Relaxed structures: In6As5Sb

The amount of Cd in In6As5Sb was varied, by putting it in place of one In atom (site 3 of 6) in cells of 24 and 12 atoms. In each cell the atoms and the lattice relaxed.

In6As5Sb (Pm), relaxed in PBE (our DFT code):
{"group": "Pm", "cell": {"a": 7.67, "b": 4.429, "c": 10.846, "beta": 90.05}, "sites": [["As", "1a", 0.0007, 0, 0.0001], ["As", "1a", 0.3298, 0, 0.6606], ["As", "1a", 0.669, 0, 0.3397], ["As", "1b", 0.1639, 0.5, 0.3336], ["As", "1b", 0.8361, 0.5, 0.6671], ["In", "1a", 0.3313, 0, 0.4128], ["In", "1a", 0.6801, 0, 0.093], ["In", "1a", 0.9996, 0, 0.7506], ["In", "1b", 0.1548, 0.5, 0.0871], ["In", "1b", 0.4997, 0.5, 0.7368], ["In", "1b", 0.8354, 0.5, 0.4202], ["Sb", "1b", 0.4997, 0.5, 0.9985]]}

In6As5Sb (Pm), relaxed in r2SCAN+D4 (our DFT code):
{"group": "Pm", "cell": {"a": 7.55, "b": 4.358, "c": 10.678, "beta": 90.04}, "sites": [["As", "1a", 0.0007, 0, 0], ["As", "1a", 0.3295, 0, 0.6602], ["As", "1a", 0.6691, 0, 0.3403], ["As", "1b", 0.1637, 0.5, 0.3335], ["As", "1b", 0.8364, 0.5, 0.6674], ["In", "1a", 0.3311, 0, 0.4124], ["In", "1a", 0.6803, 0, 0.0935], ["In", "1a", 0.9998, 0, 0.7508], ["In", "1b", 0.1546, 0.5, 0.087], ["In", "1b", 0.4997, 0.5, 0.7363], ["In", "1b", 0.8355, 0.5, 0.4205], ["Sb", "1b", 0.4997, 0.5, 0.9982]]}

In6As5Sb (Pm), relaxed in PBEsol (SIESTA):
{"group": "Pm", "cell": {"a": 7.594, "b": 4.385, "c": 10.739, "beta": 90.06}, "sites": [["As", "1a", 0.0008, 0, 0], ["As", "1a", 0.3297, 0, 0.6606], ["As", "1a", 0.6689, 0, 0.3399], ["As", "1b", 0.1639, 0.5, 0.3335], ["As", "1b", 0.8362, 0.5, 0.6673], ["In", "1a", 0.3312, 0, 0.4127], ["In", "1a", 0.6797, 0, 0.0929], ["In", "1a", 0.9997, 0, 0.7507], ["In", "1b", 0.1552, 0.5, 0.0868], ["In", "1b", 0.4997, 0.5, 0.7369], ["In", "1b", 0.8354, 0.5, 0.4203], ["Sb", "1b", 0.4997, 0.5, 0.9983]]}

Cd substituting for In (site 3 of 6) in In6As5Sb (Pm), 8.33% Cd, relaxed in PBE (our DFT code):
24
Lattice="4.3769 -7.6965 0.0284 4.3769 7.6965 -0.0284 -4.3769 -0.0299 10.901" pbc="T T T"
As 4.384 0.008 -0.001
As 8.746 0.008 -0.001
Sb 2.188 3.841 0.028
Sb 2.188 -3.876 0.074
In 0.017 -0.019 2.717
In 4.36 -0.019 2.717
In 2.188 -3.83 2.92
In 2.188 3.844 2.886
As 2.188 -1.262 3.646
As 6.565 -1.266 3.651
As -0.004 2.519 3.713
As 4.381 2.519 3.713
Cd 2.188 -1.279 6.302
In 2.188 6.394 6.316
In 0.033 2.543 6.417
In 4.344 2.543 6.417
As 0.018 -2.57 7.202
As 4.359 -2.57 7.202
As -2.188 1.242 7.247
As 2.188 1.211 7.246
In -0.017 -2.468 9.836
In 0.017 5.229 9.808
In -2.188 1.161 9.913
In 2.188 1.165 9.885

Cd substituting for In (site 3 of 6) in In6As5Sb (Pm), 8.33% Cd, relaxed in PBEsol (SIESTA):
24
Lattice="4.3296 -7.6201 0.0272 4.3296 7.6201 -0.0272 -4.3296 -0.0282 10.7936" pbc="T T T"
As 4.338 0.008 0.003
As 8.651 0.008 0.003
Sb 2.165 3.802 0.031
Sb 2.165 -3.836 0.075
In 0.017 -0.017 2.69
In 4.313 -0.017 2.69
In 2.165 -3.788 2.889
In 2.165 3.806 2.856
As 6.494 -1.253 3.613
As 2.165 -1.247 3.616
As -0.005 2.492 3.675
As 4.334 2.492 3.675
Cd 2.165 -1.265 6.242
In 2.165 6.331 6.252
In 0.031 2.517 6.351
In 4.299 2.517 6.351
As 0.021 -2.546 7.125
As 4.309 -2.546 7.125
As -2.165 1.228 7.176
As 2.165 1.196 7.174
In -0.015 -2.445 9.74
In 0.015 5.175 9.713
In -2.165 1.154 9.818
In 2.165 1.16 9.79

Cd substituting for In (site 3 of 6) in In6As5Sb (Pm), 16.7% Cd, relaxed in PBE (our DFT code):
12
Lattice="-4.3806 0 0 0 -7.6828 0.0265 0 -0.0272 10.8831" pbc="T T T"
Sb -2.19 -3.854 0.065
In 0 -0.022 2.711
In -2.19 -3.825 2.924
As -2.19 -1.253 3.644
As 0 -5.167 3.736
Cd -2.19 -1.305 6.321
In 0 -5.14 6.45
As -2.19 -6.465 7.245
As 0 -2.567 7.192
In 0 -2.467 9.819
In -2.19 -6.512 9.895
As 0 -7.697 10.897

Cd substituting for In (site 3 of 6) in In6As5Sb (Pm), 16.7% Cd, relaxed in r2SCAN+D4 (our DFT code):
12
Lattice="-4.3068 0 0 0 -7.5629 0.0264 0 -0.0272 10.714" pbc="T T T"
Sb -2.153 -3.796 0.071
In 0 -0.017 2.664
In -2.153 -3.763 2.884
As -2.153 -1.229 3.579
As 0 -5.088 3.681
Cd -2.153 -1.281 6.215
In 0 -5.062 6.352
As -2.153 -6.364 7.136
As 0 -2.532 7.081
In -2.153 -6.412 9.743
In 0 -2.43 9.665
As 0 -7.58 10.728

Cd substituting for In (site 3 of 6) in In6As5Sb (Pm), 16.7% Cd, relaxed in PBEsol (SIESTA):
12
Lattice="-4.3309 0 0 0 -7.604 0.0296 0 -0.0317 10.7597" pbc="T T T"
Sb -2.165 -3.814 0.068
In 0 -0.022 2.682
In -2.165 -3.786 2.89
As -2.165 -1.241 3.608
As 0 -5.118 3.695
Cd -2.165 -1.29 6.251
In 0 -5.09 6.38
As 0 -2.543 7.101
As -2.165 -6.406 7.163
In 0 -2.448 9.707
In -2.165 -6.448 9.789
As 0 -7.624 10.782
